Tetragonal Na2ZnSiSe4 from first principles

The starting structure is a calculated one, made by putting other elements into a structure from the Materials Project or the Crystallography Open Database and relaxing it with the learned potential PET-OMat.

How was it computed?
The geometry is from HSE06 (VASP, 450 eV cutoff) under symmetry constraints. Values from r2SCAN (VASP) and the machine-learned potential PET-OMAD-S+D3(BJ) follow a separate relaxation.

Computing times, on virtual CPUs of a shared AMD EPYC server
Method | k-points | One run
HSE06 (VASP) | 3×3×3 | not given
r2SCAN (VASP) | 5×5×5 | not given
TASK (GPAW) | 5×5×5 | 2.3 min on 2 CPUs
MS2 (GPAW) | 5×5×5 | 5.3 min on 2 CPUs
CAM-B3LYP (VASP) | 3×3×3 | not given
PET-OMAD-S+D3(BJ) | n/a | under 1 s on 1 CPU
One run is the wall time to compute the 8-atom cell from scratch, at fixed geometry with those k-points, plus any analysis of its bands, orbitals and charges, which differs between methods. Semilocal runs correct the energies, forces and stresses of HSE06 (VASP) for a coarse k-mesh, and a single run's time leaves them out.

The HSE06 k-mesh is coarse, which can put its gap about 0.05 eV off.

Where are the atoms?
The crystal is tetragonal (I-4). Its primitive cell in extended XYZ format, in Å:
8
Lattice="-3.2916 3.2916 4.7953 3.2916 -3.2916 4.7953 3.2916 3.2916 -4.7953" pbc="T T T"
Na 0 0 0
Na 3.292 0 2.398
Si 0 3.292 2.398
Zn 0 0 4.795
Se 1.782 -1.207 5.996
Se 2.084 1.51 -1.201
Se 1.51 4.499 1.201
Se 1.207 1.782 3.594

What is known of its stability?
At 0 K, PBEsol in the program GPAW finds no imaginary vibration at the zone centre, though PET-OMAD-S+D3(BJ) finds it unstable against strain.

What does the calculation predict?
Property | Method and value
Band gap (eV) | HSE06 gives 3.33, r2SCAN gives 2.88
Formation energy (eV/atom) | HSE06 gives −0.929, r2SCAN gives −0.957, PET-OMAD-S+D3(BJ) gives −0.749
Volume per atom (Å³) | HSE06 gives 25.98, r2SCAN gives 25.53, PET-OMAD-S+D3(BJ) gives 23.55
Harmonic-mean electron mass (m_e) | HSE06 gives 0.236, r2SCAN gives 0.247

In HSE06 the gap is direct; the valence edge is mainly Se p. CAM-B3LYP typically makes a semiconductor's gap 2.5 eV too wide. The hybrid CAM-B3LYP in the program VASP disagrees on the band gap, giving 5.90 eV. TASK in the program GPAW disagrees on the harmonic-mean electron mass, giving 0.431 m_e.